Trigonal CsTcBr6 from first principles

CsTcBr6 was built from CsTcCl6 (R-3m) by replacing Cl by Br.

How was it computed?
Structure relaxed by r2SCAN in the program VASP. Relaxed separately: PBEsol (Quantum ESPRESSO) and the machine-learned potential PET-MAD-S 1.6.

Computing times, on virtual CPUs of a shared Intel Xeon server
Method | k-points | One run
r2SCAN (VASP) | 7×7×7 | not given
PBEsol (Quantum ESPRESSO) | 7×7×7 | 4.3 min on 8 CPUs
PET-MAD-S 1.6 | n/a | under 1 s on 1 CPU
One run is the wall time to compute the 8-atom cell from scratch, at fixed geometry with those k-points, plus any analysis of its bands, orbitals and charges, which differs between methods.

A machine-learned potential finds that this structure, once disturbed, distorts and gains at least 17 meV per atom. The formation energy's elemental references include the Br2 molecule. The density of states is a broadened average over interpolated bands, and can be 20% or more from the value at the Fermi level itself.

Where are the atoms?
Trigonal, R-3m (No. 166, hexagonal axes), with a = 7.102 Å, c = 19.376 Å
Br 18h (0.0042, 0.5021, 0.0934)
Tc 3b (0, 0, 1/2)
Cs 3a (0, 0, 0)

What does the calculation predict?
Property | Method and value
Formation energy (eV/atom) | r2SCAN gives −0.904, PBEsol gives −0.819, PET-MAD-S 1.6 gives −0.908
Volume per atom (Å³) | r2SCAN gives 35.26, PBEsol gives 33.07, PET-MAD-S 1.6 gives 34.68
Density of states at E_F (states/eV per atom) | r2SCAN gives 1.23, PBEsol gives 1.07
Highest phonon at Γ (cm⁻¹) | PET-MAD-S 1.6 gives 229

It has no band gap in r2SCAN, and the states at the Fermi level are mainly Tc d and Br p. The hybrid HSE06 in the program VASP has no result, as it failed a test of convergence. PBEsol+DMFT in the program w2dynamics has no result, as its self-consistent loop didn't settle.

What is known of its stability?
At 0 K, local-orbital LDA in the program SIESTA finds a vibration that is very soft or unstable.